Relaxed structures: Sb2S3

The amount of V in Sb2S3 was varied, by putting it in place of one Sb atom (3-fold site) in cells of 40 and 20 atoms. In each cell the atoms and the lattice relaxed.

V substituting for Sb (3-fold site) in Sb2S3 (Pnma), 6.25% V, spin-polarized, relaxed in r2SCAN+rVV10:
40
Lattice="7.7053 0 0 0 11.5698 0.0067 -3.8527 0.0066 10.7924" pbc="T T T"
Sb 3.853 1.246 0.049
Sb 0 1.118 0.167
S 0 7.185 0.271
S 3.853 7.195 0.289
S 0 3.489 0.768
S 3.853 3.5 0.978
Sb 1.923 8.328 1.509
Sb 5.782 8.328 1.509
S 1.854 0.577 1.787
S 5.851 0.577 1.787
S 1.923 6.258 2.999
S 5.782 6.258 2.999
Sb 1.903 2.77 3.401
Sb 5.802 2.77 3.401
S 0 9.175 3.704
S 3.853 9.175 3.701
S 3.853 1.473 4.341
Sb 0 6.914 4.733
Sb 3.853 6.906 4.71
S 0 1.685 4.794
Sb -1.923 10.37 5.428
Sb 1.923 10.37 5.428
S -1.893 4.214 5.708
S 1.893 4.214 5.708
S -1.924 8.121 6.436
S 1.924 8.121 6.436
Sb 3.853 3.129 6.887
V 0 3.198 7.005
S 3.853 11.05 7.131
S 0 11.022 7.15
S 0 5.304 8.146
S 3.853 5.272 8.238
Sb 0 8.941 8.62
Sb 3.853 8.983 8.626
S -1.678 2.414 8.759
S 1.678 2.414 8.759
Sb -1.879 4.635 9.882
Sb 1.879 4.635 9.882
S -1.918 10.094 9.855
S 1.918 10.094 9.855

V substituting for Sb (3-fold site) in Sb2S3 (Pnma), 6.25% V, spin-polarized, relaxed in rVV10:
40
Lattice="7.8608 0 0 0 11.6218 0.0187 -3.9304 0.0177 10.8803" pbc="T T T"
Sb 3.93 1.216 0.062
Sb 0 1.101 0.176
S 0 7.207 0.26
S 3.93 7.209 0.28
S 0 3.505 0.843
S 3.93 3.512 1.033
Sb 1.963 8.379 1.523
Sb 5.898 8.379 1.523
S 1.887 0.526 1.819
S 5.974 0.526 1.819
S 1.961 6.238 3.025
S 5.9 6.238 3.025
Sb 1.945 2.802 3.395
Sb 5.916 2.802 3.395
S 0 9.235 3.707
S 3.93 9.231 3.707
S 3.93 1.488 4.391
Sb 0 6.927 4.767
Sb 3.93 6.918 4.751
S 0 1.728 4.863
Sb -1.961 10.458 5.486
Sb 1.961 10.458 5.486
S -1.916 4.255 5.771
S 1.916 4.255 5.771
S -1.966 8.16 6.519
S 1.966 8.16 6.519
Sb 3.93 3.128 6.935
V 0 3.208 7.044
S 0 11.127 7.222
S 3.93 11.164 7.2
S 0 5.347 8.209
S 3.93 5.337 8.315
Sb 0 8.979 8.696
Sb 3.93 9.028 8.707
S -1.695 2.416 8.813
S 1.695 2.416 8.813
Sb -1.918 4.683 9.965
Sb 1.918 4.683 9.965
S -1.954 10.168 9.958
S 1.954 10.168 9.958

V substituting for Sb (3-fold site) in Sb2S3 (Pnma), 12.5% V, spin-polarized, relaxed in r2SCAN+rVV10:
20
Lattice="-3.7934 0 0 0 -0.0153 10.7491 0 11.7864 -0.0211" pbc="T T T"
S 0 7.26 0.195
Sb 0 1.105 0.292
S 0 3.475 0.786
Sb -1.897 8.41 1.434
S -1.897 0.541 1.923
S -1.897 6.339 2.929
Sb -1.897 2.987 3.61
S 0 9.29 3.622
Sb 0 7.029 4.658
S 0 1.783 4.828
Sb -1.897 10.512 5.365
S -1.897 4.407 5.689
S -1.897 8.268 6.372
V 0 3.347 6.896
S 0 11.181 7.086
S 0 5.389 8.091
S -1.897 2.479 8.369
Sb 0 9.097 8.562
Sb -1.897 4.588 9.712
S -1.897 10.234 9.817

V substituting for Sb (3-fold site) in Sb2S3 (Pnma), 12.5% V, spin-polarized, relaxed in rVV10:
20
Lattice="-3.8533 0 0 0 0 10.8189 0 11.879 -0.0043" pbc="T T T"
S 0 7.298 0.183
Sb 0 1.104 0.298
S 0 3.501 0.884
Sb -1.927 8.486 1.449
S -1.927 0.488 1.954
S -1.927 6.34 2.949
Sb -1.927 2.988 3.581
S 0 9.375 3.622
Sb 0 7.068 4.69
S 0 1.799 4.889
Sb -1.927 10.636 5.421
S -1.927 4.455 5.728
S -1.927 8.343 6.454
V 0 3.397 6.913
S 0 11.334 7.153
S 0 5.458 8.162
S -1.927 2.516 8.383
Sb 0 9.185 8.633
Sb -1.927 4.659 9.79
S -1.927 10.361 9.92
